Relaxed structures: Zr3TiO8

Hydrostatic pressure was applied to Zr3TiO8. The atoms and the lattice relaxed at each pressure.

Zr3TiO8 (P-4m2), unstable to distortion according to a learned potential, relaxed in revPBE (VASP):
{"group": "P-4m2", "cell": {"a": 3.589, "c": 10.688}, "sites": [["O", "2g", 0, 0.5, 0.1599], ["O", "2g", 0, 0.5, 0.4185], ["O", "2g", 0, 0.5, 0.6545], ["O", "2g", 0, 0.5, 0.9061], ["Ti", "1c", 0.5, 0.5, 0.5], ["Zr", "1b", 0.5, 0.5, 0], ["Zr", "2e", 0, 0, 0.2536]]}

Zr3TiO8 (P-4m2), at 2.5 GPa, relaxed in PBEsol (Quantum ESPRESSO):
{"group": "P-4m2", "cell": {"a": 3.52, "c": 10.245}, "sites": [["O", "2g", 0, 0.5, 0.1529], ["O", "2g", 0, 0.5, 0.4114], ["O", "2g", 0, 0.5, 0.6461], ["O", "2g", 0, 0.5, 0.8984], ["Ti", "1c", 0.5, 0.5, 0.5], ["Zr", "1b", 0.5, 0.5, 0], ["Zr", "2e", 0, 0, 0.2544]]}

Zr3TiO8 (P-4m2), at 2.5 GPa, relaxed in revPBE (VASP):
{"group": "P-4m2", "cell": {"a": 3.576, "c": 10.578}, "sites": [["O", "2g", 0, 0.5, 0.1582], ["O", "2g", 0, 0.5, 0.4166], ["O", "2g", 0, 0.5, 0.6523], ["O", "2g", 0, 0.5, 0.9042], ["Ti", "1c", 0.5, 0.5, 0.5], ["Zr", "1b", 0.5, 0.5, 0], ["Zr", "2e", 0, 0, 0.2539]]}

Zr3TiO8 (P-4m2), at 5 GPa, relaxed in PBEsol (Quantum ESPRESSO):
{"group": "P-4m2", "cell": {"a": 3.509, "c": 10.183}, "sites": [["O", "2g", 0, 0.5, 0.1517], ["O", "2g", 0, 0.5, 0.4101], ["O", "2g", 0, 0.5, 0.6447], ["O", "2g", 0, 0.5, 0.8972], ["Ti", "1c", 0.5, 0.5, 0.5], ["Zr", "1b", 0.5, 0.5, 0], ["Zr", "2e", 0, 0, 0.2545]]}

Zr3TiO8 (P-4m2), at 5 GPa, relaxed in revPBE (VASP):
{"group": "P-4m2", "cell": {"a": 3.563, "c": 10.486}, "sites": [["O", "2g", 0, 0.5, 0.1567], ["O", "2g", 0, 0.5, 0.4149], ["O", "2g", 0, 0.5, 0.6505], ["O", "2g", 0, 0.5, 0.9026], ["Ti", "1c", 0.5, 0.5, 0.5], ["Zr", "1b", 0.5, 0.5, 0], ["Zr", "2e", 0, 0, 0.254]]}

Zr3TiO8 (P-4m2), at 7.5 GPa, relaxed in PBEsol (Quantum ESPRESSO):
{"group": "P-4m2", "cell": {"a": 3.498, "c": 10.128}, "sites": [["O", "2g", 0, 0.5, 0.1506], ["O", "2g", 0, 0.5, 0.409], ["O", "2g", 0, 0.5, 0.6435], ["O", "2g", 0, 0.5, 0.896], ["Ti", "1c", 0.5, 0.5, 0.5], ["Zr", "1b", 0.5, 0.5, 0], ["Zr", "2e", 0, 0, 0.2546]]}

Zr3TiO8 (P-4m2), at 7.5 GPa, relaxed in revPBE (VASP):
{"group": "P-4m2", "cell": {"a": 3.551, "c": 10.405}, "sites": [["O", "2g", 0, 0.5, 0.1553], ["O", "2g", 0, 0.5, 0.4134], ["O", "2g", 0, 0.5, 0.6489], ["O", "2g", 0, 0.5, 0.9011], ["Ti", "1c", 0.5, 0.5, 0.5], ["Zr", "1b", 0.5, 0.5, 0], ["Zr", "2e", 0, 0, 0.2542]]}

Zr3TiO8 (P-4m2), at 10 GPa, relaxed in PBEsol (Quantum ESPRESSO):
{"group": "P-4m2", "cell": {"a": 3.488, "c": 10.077}, "sites": [["O", "2g", 0, 0.5, 0.1496], ["O", "2g", 0, 0.5, 0.4079], ["O", "2g", 0, 0.5, 0.6423], ["O", "2g", 0, 0.5, 0.895], ["Ti", "1c", 0.5, 0.5, 0.5], ["Zr", "1b", 0.5, 0.5, 0], ["Zr", "2e", 0, 0, 0.2546]]}

Zr3TiO8 (P-4m2), at 10 GPa, relaxed in revPBE (VASP):
{"group": "P-4m2", "cell": {"a": 3.54, "c": 10.335}, "sites": [["O", "2g", 0, 0.5, 0.154], ["O", "2g", 0, 0.5, 0.4121], ["O", "2g", 0, 0.5, 0.6474], ["O", "2g", 0, 0.5, 0.8997], ["Ti", "1c", 0.5, 0.5, 0.5], ["Zr", "1b", 0.5, 0.5, 0], ["Zr", "2e", 0, 0, 0.2543]]}
